Ba2PbBi2 (Cmc21)

Ba2PbBi2 was built from Ba2PbAs2 (Cmc21; itself made from Ba2CdAs2 by substitution) by replacing As by Bi.

Structure relaxed by PBEsol in the program VASP. Also run on that structure: the hybrid PBE0@PBE (GPAW). Relaxed separately: the machine-learned potential PET-OMat-S.

Computing times, on virtual CPUs of a shared server
Method | k-points | One run
PBEsol (VASP) | 6×4×6 | not given
r2SCAN+D3(BJ) (VASP) | 6×4×6 | not given
PBE0@PBE (GPAW) | 3×2×3 | 7.3 min on 6 CPUs
PET-OMat-S | n/a | under 1 s on 1 CPU
One run is the wall time to compute the 10-atom cell from scratch, at fixed geometry with those k-points, plus any analysis of its bands, orbitals and charges, which differs between methods.

The PBE0@PBE k-mesh misses a band edge, which was reached by a step of 0.18 eV along the PBEsol bands. Spin-orbit coupling is left out of the properties listed below, though the crystal holds Bi and Pb.

The crystal is orthorhombic (Cmc21). Its primitive cell in JSON:
{"lattice_angstrom": [[4.8944, 0.0, 0.0], [0.0, 0.0, 7.5871], [2.4472, -10.7677, 0.0]], "species": ["Bi", "Bi", "Bi", "Bi", "Ba", "Ba", "Ba", "Ba", "Pb", "Pb"], "fractional": [[0.9233, 0.4465, 0.1534], [0.0767, 0.9465, 0.8466], [0.6856, 0.4523, 0.6289], [0.3144, 0.9523, 0.3711], [0.6965, 0.9282, 0.6069], [0.3035, 0.4282, 0.3931], [0.5314, 0.256, 0.9371], [0.4686, 0.756, 0.0629], [0.8976, 0.051, 0.2048], [0.1024, 0.551, 0.7952]]}

At 0 K, PET-OMat-S finds no imaginary vibration in a supercell of 40 atoms.

Property | Method and value
Band gap (eV) | PBEsol gives 0.14, PBE0@PBE gives 0.97
Formation energy (eV/atom) | PBEsol gives −0.694, PET-OMat-S gives −0.658
Volume per atom (Å³) | PBEsol gives 39.99, PET-OMat-S gives 42.94
Bulk modulus (GPa) | PET-OMat-S gives 19